Relaxed structures: GeSi5

In GeSi5, one Ge atom in 6 (site 2 of 2) was replaced by C, Al or As. All runs used one cell of 36 atoms, in which the atoms and the lattice relaxed.

C substituting for Ge (site 2 of 2) in GeSi5 (P3m1), 1 in 6, relaxed in PBE (GPAW):
{"group": "P31m", "cell": {"a": 6.676, "c": 18.861}, "sites": [["C", "1a", 0, 0, 0.541], ["Ge", "2b", "1/3", "2/3", 0.5408], ["Ge", "3c", 0, 0.6638, 0.8729], ["Si", "1a", 0, 0, 0.0432], ["Si", "1a", 0, 0, 0.4344], ["Si", "1a", 0, 0, 0.917], ["Si", "2b", "1/3", "2/3", 0.0438], ["Si", "2b", "1/3", "2/3", 0.4144], ["Si", "2b", "1/3", "2/3", 0.919], ["Si", "3c", 0, 0.2839, 0.5767], ["Si", "3c", 0, 0.3246, 0.7019], ["Si", "3c", 0, 0.334, 0.0858], ["Si", "3c", 0, 0.336, 0.2114], ["Si", "3c", 0, 0.6622, 0.7442], ["Si", "3c", 0, 0.672, 0.2537], ["Si", "3c", 0, 0.6751, 0.3794]]}

Al substituting for Ge (site 2 of 2) in GeSi5 (P3m1), 1 in 6, relaxed in PBE (GPAW):
{"group": "P31m", "cell": {"a": 6.77, "c": 19.126}, "sites": [["Al", "1a", 0, 0, 0.5393], ["Ge", "2b", "1/3", "2/3", 0.5415], ["Ge", "3c", 0, 0.6671, 0.8764], ["Si", "1a", 0, 0, 0.0437], ["Si", "1a", 0, 0, 0.4112], ["Si", "1a", 0, 0, 0.9201], ["Si", "2b", "1/3", "2/3", 0.0438], ["Si", "2b", "1/3", "2/3", 0.4135], ["Si", "2b", "1/3", "2/3", 0.9199], ["Si", "3c", 0, 0.3326, 0.2082], ["Si", "3c", 0, 0.3331, 0.084], ["Si", "3c", 0, 0.3347, 0.5852], ["Si", "3c", 0, 0.3353, 0.7088], ["Si", "3c", 0, 0.6653, 0.2484], ["Si", "3c", 0, 0.6668, 0.3726], ["Si", "3c", 0, 0.6677, 0.7492]]}

As substituting for Ge (site 2 of 2) in GeSi5 (P3m1), 1 in 6, relaxed in PBE (GPAW):
{"group": "P31m", "cell": {"a": 6.759, "c": 19.092}, "sites": [["As", "1a", 0, 0, 0.5403], ["Ge", "2b", "1/3", "2/3", 0.539], ["Ge", "3c", 0, 0.6663, 0.8764], ["Si", "1a", 0, 0, 0.0438], ["Si", "1a", 0, 0, 0.411], ["Si", "1a", 0, 0, 0.92], ["Si", "2b", "1/3", "2/3", 0.0439], ["Si", "2b", "1/3", "2/3", 0.4124], ["Si", "2b", "1/3", "2/3", 0.9202], ["Si", "3c", 0, 0.3318, 0.7089], ["Si", "3c", 0, 0.3334, 0.0844], ["Si", "3c", 0, 0.3337, 0.2087], ["Si", "3c", 0, 0.3367, 0.5855], ["Si", "3c", 0, 0.6654, 0.373], ["Si", "3c", 0, 0.6658, 0.7488], ["Si", "3c", 0, 0.6675, 0.249]]}
